Relaxed structures: Hf2Ti2SSe7

In Hf2Ti2SSe7, every Ti atom was replaced by Zr, Sn, W or Pt. Each began in the structure of Hf2Ti2SSe7, and the atoms and the lattice relaxed within its symmetry.

Hf2Ti2SSe7 (P3m1), relaxed in rev-vdW-DF2 (Quantum ESPRESSO):
{"group": "P3m1", "cell": {"a": 3.622, "c": 24.149}, "sites": [["Hf", "1a", 0, 0, 0.0005], ["Hf", "1a", 0, 0, 0.7515], ["S", "1b", "1/3", "2/3", 0.8108], ["Se", "1b", "1/3", "2/3", 0.0677], ["Se", "1b", "1/3", "2/3", 0.3148], ["Se", "1b", "1/3", "2/3", 0.5599], ["Se", "1c", "2/3", "1/3", 0.1909], ["Se", "1c", "2/3", "1/3", 0.4361], ["Se", "1c", "2/3", "1/3", 0.6835], ["Se", "1c", "2/3", "1/3", 0.9334], ["Ti", "1a", 0, 0, 0.2529], ["Ti", "1a", 0, 0, 0.498]]}

Hf2Pt2SSe7 (P3m1), relaxed in rev-vdW-DF2 (Quantum ESPRESSO):
{"group": "P3m1", "cell": {"a": 3.727, "c": 22.65}, "sites": [["Hf", "1a", 0, 0, 0.007], ["Hf", "1a", 0, 0, 0.7452], ["Pt", "1a", 0, 0, 0.2624], ["Pt", "1a", 0, 0, 0.4885], ["S", "1b", "1/3", "2/3", 0.806], ["Se", "1b", "1/3", "2/3", 0.0769], ["Se", "1b", "1/3", "2/3", 0.3199], ["Se", "1b", "1/3", "2/3", 0.5467], ["Se", "1c", "2/3", "1/3", 0.2042], ["Se", "1c", "2/3", "1/3", 0.4311], ["Se", "1c", "2/3", "1/3", 0.6744], ["Se", "1c", "2/3", "1/3", 0.9375]]}

Hf2Zr2SSe7 (P3m1), held on the lattice of Hf2Ti2SSe7, relaxed in rev-vdW-DF2 (Quantum ESPRESSO):
{"group": "P3m1", "cell": {"a": 3.622, "c": 24.147}, "sites": [["Hf", "1a", 0, 0, 0.7547], ["Hf", "1a", 0, 0, 0.9973], ["S", "1b", "1/3", "2/3", 0.8137], ["Se", "1b", "1/3", "2/3", 0.0642], ["Se", "1b", "1/3", "2/3", 0.3174], ["Se", "1b", "1/3", "2/3", 0.5695], ["Se", "1c", "2/3", "1/3", 0.1814], ["Se", "1c", "2/3", "1/3", 0.4335], ["Se", "1c", "2/3", "1/3", 0.687], ["Se", "1c", "2/3", "1/3", 0.9304], ["Zr", "1a", 0, 0, 0.2494], ["Zr", "1a", 0, 0, 0.5015]]}
